Crystal record: Zr3Sc5Si8 (C2)

This crystal was derived from ZrSi (Cmcm) by replacing 62.5% of the Zr by Hf in an ordered pattern, then replacing Hf by Sc.

VASP relaxed the cell in PBE, with PBE PAW potentials (Si, Sc_sv, Zr_sv), a 450 eV cutoff, Gaussian smearing of 0.1 eV. A copy was also relaxed with the machine-learned potential SevenNet-0.

Computing times, on virtual CPUs of a shared server
Method | k-points | One run
PBE (VASP) | 5×5×5 | 3.6 min on 4 CPUs
SevenNet-0 | n/a | under 1 s on 1 CPU
One run is the wall time to compute the 16-atom cell from scratch, at fixed geometry with those k-points, plus any analysis of its bands, orbitals and charges, which differs between methods.

The density of states is a broadened average over interpolated bands, and can be 20% or more from the value at the Fermi level itself.

The crystal is monoclinic (C2). Its primitive cell in POSCAR format:
Zr3Sc5Si8
1.0
-1.9497 -4.9639 -3.7146
-1.9497 4.9639 -3.7146
7.7971 0 0.0009
Si Sc Zr
8 5 3
Direct
0.0413 0.2069 0.0618
0.0432 0.2057 0.5625
0.5431 0.7087 0.3132
0.5443 0.7068 0.8125
0.4529 0.2971 0.1875
0.4559 0.2941 0.6875
0.956 0.7924 0.4377
0.9576 0.794 0.9373
0.7671 0.4853 0.0623
0.7673 0.4834 0.5636
0.2647 0.9829 0.3127
0.2666 0.9827 0.8114
0.734 0.016 0.1875
0.7347 0.0153 0.6875
0.2341 0.5127 0.4367
0.2373 0.5159 0.9383

At 0 K, SevenNet-0 finds no imaginary vibration in a supercell of 64 atoms.

Formation energy (eV/atom): PBE gives −0.867, SevenNet-0 gives −0.873
Volume per atom (Å³): PBE gives 17.97, SevenNet-0 gives 17.97
Bulk modulus (GPa): SevenNet-0 gives 112
Density of states within 0.4 eV of E_F (states/eV per atom): PBE gives 0.49

It has no band gap in PBE, and the states at the Fermi level are mainly Sc d and Zr d.